Relaxed structures: Ga4Al2BP7

In Ga4Al2BP7, every P atom was replaced by As or Sb. Each began in the structure of Ga4Al2BP7, and the atoms and the lattice relaxed within its symmetry.

Ga4Al2BP7 (R3m), relaxed in PBEsol:
{"group": "R3m", "cell": {"a": 3.766, "c": 64.927}, "sites": [["Al", "3a", 0, 0, 0.1421], ["Al", "3a", 0, 0, 0.5736], ["B", "3a", 0, 0, 0.9988], ["Ga", "3a", 0, 0, 0.2893], ["Ga", "3a", 0, 0, 0.4262], ["Ga", "3a", 0, 0, 0.7108], ["Ga", "3a", 0, 0, 0.8578], ["P", "3a", 0, 0, 0.1057], ["P", "3a", 0, 0, 0.2532], ["P", "3a", 0, 0, 0.3901], ["P", "3a", 0, 0, 0.5373], ["P", "3a", 0, 0, 0.6746], ["P", "3a", 0, 0, 0.8216], ["P", "3a", 0, 0, 0.9688]]}

Ga4Al2BAs7 (R3m), relaxed in PBEsol:
{"group": "R3m", "cell": {"a": 3.923, "c": 67.506}, "sites": [["Al", "3a", 0, 0, 0.4265], ["Al", "3a", 0, 0, 0.8578], ["As", "3a", 0, 0, 0.0316], ["As", "3a", 0, 0, 0.1784], ["As", "3a", 0, 0, 0.3253], ["As", "3a", 0, 0, 0.4628], ["As", "3a", 0, 0, 0.6097], ["As", "3a", 0, 0, 0.7471], ["As", "3a", 0, 0, 0.8941], ["B", "3a", 0, 0, 0.0011], ["Ga", "3a", 0, 0, 0.1422], ["Ga", "3a", 0, 0, 0.289], ["Ga", "3a", 0, 0, 0.5736], ["Ga", "3a", 0, 0, 0.7109]]}

Ga4Al2BSb7 (R3m), relaxed in PBEsol:
{"group": "R3m", "cell": {"a": 4.245, "c": 73.127}, "sites": [["Al", "3a", 0, 0, 0.1421], ["Al", "3a", 0, 0, 0.5734], ["B", "3a", 0, 0, 0.9993], ["Ga", "3a", 0, 0, 0.289], ["Ga", "3a", 0, 0, 0.4263], ["Ga", "3a", 0, 0, 0.7111], ["Ga", "3a", 0, 0, 0.8577], ["Sb", "3a", 0, 0, 0.1057], ["Sb", "3a", 0, 0, 0.253], ["Sb", "3a", 0, 0, 0.3903], ["Sb", "3a", 0, 0, 0.537], ["Sb", "3a", 0, 0, 0.675], ["Sb", "3a", 0, 0, 0.8217], ["Sb", "3a", 0, 0, 0.9683]]}

Ga4Al2BAs7 (R3m), held on the lattice of Ga4Al2BP7, relaxed in r2SCAN:
{"group": "R3m", "cell": {"a": 3.779, "c": 65.023}, "sites": [["Al", "3a", 0, 0, 0.1422], ["Al", "3a", 0, 0, 0.5734], ["As", "3a", 0, 0, 0.106], ["As", "3a", 0, 0, 0.2528], ["As", "3a", 0, 0, 0.3904], ["As", "3a", 0, 0, 0.5372], ["As", "3a", 0, 0, 0.6748], ["As", "3a", 0, 0, 0.8216], ["As", "3a", 0, 0, 0.9683], ["B", "3a", 0, 0, 0.9993], ["Ga", "3a", 0, 0, 0.2889], ["Ga", "3a", 0, 0, 0.4264], ["Ga", "3a", 0, 0, 0.7111], ["Ga", "3a", 0, 0, 0.8577]]}

Ga4Al2BAs7 (R3m), held on the lattice of Ga4Al2BP7, relaxed in PBEsol:
{"group": "R3m", "cell": {"a": 3.766, "c": 64.927}, "sites": [["Al", "3a", 0, 0, 0.142], ["Al", "3a", 0, 0, 0.5734], ["As", "3a", 0, 0, 0.1059], ["As", "3a", 0, 0, 0.253], ["As", "3a", 0, 0, 0.3903], ["As", "3a", 0, 0, 0.5373], ["As", "3a", 0, 0, 0.6746], ["As", "3a", 0, 0, 0.8216], ["As", "3a", 0, 0, 0.9685], ["B", "3a", 0, 0, 0.9995], ["Ga", "3a", 0, 0, 0.289], ["Ga", "3a", 0, 0, 0.4263], ["Ga", "3a", 0, 0, 0.7109], ["Ga", "3a", 0, 0, 0.8577]]}
